Relaxed structures: HfCoSi

In HfCoSi, a fraction x of the Hf atoms was replaced by V. Every composition used one cell of 12 atoms with 4 of these sites, and the atoms and the lattice relaxed.

Hf3VCo4Si4 (Pm), relaxed in PBEsol (VASP):
{"group": "Pm", "cell": {"a": 6.21, "b": 3.727, "c": 6.971, "beta": 90.58}, "sites": [["Co", "1a", 0.1499, 0, 0.4354], ["Co", "1a", 0.6469, 0, 0.0591], ["Co", "1b", 0.3501, 0.5, 0.9366], ["Co", "1b", 0.8609, 0.5, 0.5691], ["Hf", "1a", 0.0111, 0, 0.8053], ["Hf", "1b", 0.4878, 0.5, 0.316], ["Hf", "1b", 0.9807, 0.5, 0.1895], ["Si", "1a", 0.2796, 0, 0.1097], ["Si", "1a", 0.7768, 0, 0.4032], ["Si", "1b", 0.2387, 0.5, 0.6185], ["Si", "1b", 0.7031, 0.5, 0.8732], ["V", "1a", 0.5144, 0, 0.6843]]}

HfVCo2Si2 (Pmn21), relaxed in PBEsol (VASP):
{"group": "Pmn2_1", "cell": {"a": 3.647, "b": 6.122, "c": 6.919}, "sites": [["Co", "2a", 0, 0.4019, 0.0614], ["Co", "2a", 0, 0.8884, 0.4375], ["Hf", "2a", 0, 0.2624, 0.686], ["Si", "2a", 0, 0.0413, 0.1177], ["Si", "2a", 0, 0.5099, 0.3796], ["V", "2a", 0, 0.7731, 0.8178]]}

HfV3Co4Si4 (Pm), relaxed in PBEsol (VASP):
{"group": "Pm", "cell": {"a": 6.007, "b": 3.591, "c": 6.826, "beta": 90.69}, "sites": [["Co", "1a", 0.1432, 0, 0.4369], ["Co", "1a", 0.6387, 0, 0.062], ["Co", "1b", 0.351, 0.5, 0.9421], ["Co", "1b", 0.8571, 0.5, 0.5601], ["Hf", "1a", 0.0222, 0, 0.8172], ["Si", "1a", 0.274, 0, 0.1336], ["Si", "1a", 0.769, 0, 0.3768], ["Si", "1b", 0.2463, 0.5, 0.6095], ["Si", "1b", 0.7137, 0.5, 0.8825], ["V", "1a", 0.5255, 0, 0.6751], ["V", "1b", 0.4833, 0.5, 0.318], ["V", "1b", 0.976, 0.5, 0.1863]]}

VCoSi (Pnma), relaxed in r2SCAN (VASP):
{"group": "Pnma", "cell": {"a": 5.931, "b": 3.516, "c": 6.771}, "sites": [["Co", "4c", 0.1422, 0.25, 0.4381], ["Si", "4c", 0.2317, 0.75, 0.6237], ["V", "4c", 0.0242, 0.25, 0.8226]]}
